Relaxed structures: Ba2SiSe5

In Ba2SiSe5, a fraction x of the Se atoms was replaced by S. Every composition used one cell of 8 atoms with 5 of these sites, and the atoms and the lattice relaxed.

Ba2SiSe3S2 (Cm), relaxed in r2SCAN (VASP):
{"group": "Cm", "cell": {"a": 8.474, "b": 10.347, "c": 6.857, "beta": 127.82}, "sites": [["Ba", "4b", 0.4937, 0.2543, 0.9898], ["S", "2a", 0.2171, 0.5, 0.956], ["S", "2a", 0.3085, 0, 0.0422], ["Se", "2a", 0.1133, 0.5, 0.4025], ["Se", "4b", 0.0091, 0.1924, 0.4908], ["Si", "2a", 0.3592, 0.5, 0.3377]]}

Ba2SiSe2S3 (Cm), relaxed in r2SCAN (VASP):
{"group": "Cm", "cell": {"a": 8.688, "b": 10.335, "c": 6.229, "beta": 124.66}, "sites": [["Ba", "4b", 0.0168, 0.2383, 0.9987], ["S", "2a", 0.2706, 0, 0.9159], ["S", "4b", 0.4406, 0.1805, 0.4608], ["Se", "2a", 0.2749, 0.5, 0.079], ["Se", "2a", 0.2792, 0.5, 0.463], ["Si", "2a", 0.4566, 0, 0.3227]]}

Ba2SiSeS4 (Cm), relaxed in r2SCAN (VASP):
{"group": "Cm", "cell": {"a": 8.528, "b": 10.196, "c": 6.261, "beta": 124.48}, "sites": [["Ba", "4b", 0.0156, 0.238, 0.0008], ["S", "2a", 0.2628, 0, 0.9225], ["S", "2a", 0.2679, 0.5, 0.0746], ["S", "4b", 0.4473, 0.1823, 0.468], ["Se", "2a", 0.2802, 0.5, 0.4391], ["Si", "2a", 0.4595, 0, 0.326]]}

Ba2SiS5 (Cm), relaxed in r2SCAN (VASP):
{"group": "Cm", "cell": {"a": 8.418, "b": 10.083, "c": 6.454, "beta": 127.81}, "sites": [["Ba", "4b", 0.496, 0.2634, 0.98], ["S", "2a", 0.2483, 0.5, 0.0794], ["S", "2a", 0.2493, 0, 0.9308], ["S", "2a", 0.2787, 0.5, 0.4239], ["S", "4b", 0.4745, 0.1843, 0.4842], ["Si", "2a", 0.4788, 0, 0.337]]}
